Relaxed structures: FeMoSi2

Shear strain was applied to FeMoSi2 between [010] and [100]. The strain is the decrease of the right angle between them, in hundredths of a radian. Indices refer to the conventional cell of the ordered crystal (P21). Only the atoms relaxed in the strained cells.

FeMoSi2 (P21), +1.5% shear strain between [010] and [100], spin-polarized, relaxed in PBEsol (VASP):
8
Lattice="0.0349 4.6528 0 4.6225 0.0347 0 -0.0007 -0.0949 -4.6805" pbc="T T T"
Mo 2.962 4.096 -4.083
Si 3.943 1.864 -3.816
Fe 1.683 1.754 -3.005
Si 0.737 4.106 -2.968
Si 3.02 0.475 -1.719
Fe 4.013 2.856 -1.676
Si 1.646 2.724 -0.846
Mo 0.622 0.496 -0.609

FeMoSi2 (P21), +4.5% shear strain between [010] and [100], spin-polarized, relaxed in PBEsol (VASP):
8
Lattice="0.1047 4.6528 0 4.6225 0.104 0 -0.0021 -0.0949 -4.6805" pbc="T T T"
Mo 3.023 4.143 -4.092
Si 3.963 1.907 -3.796
Fe 1.7 1.789 -3.007
Si 0.799 4.114 -2.976
Si 3.025 0.515 -1.723
Fe 4.067 2.925 -1.674
Si 1.695 2.738 -0.829
Mo 0.629 0.516 -0.623
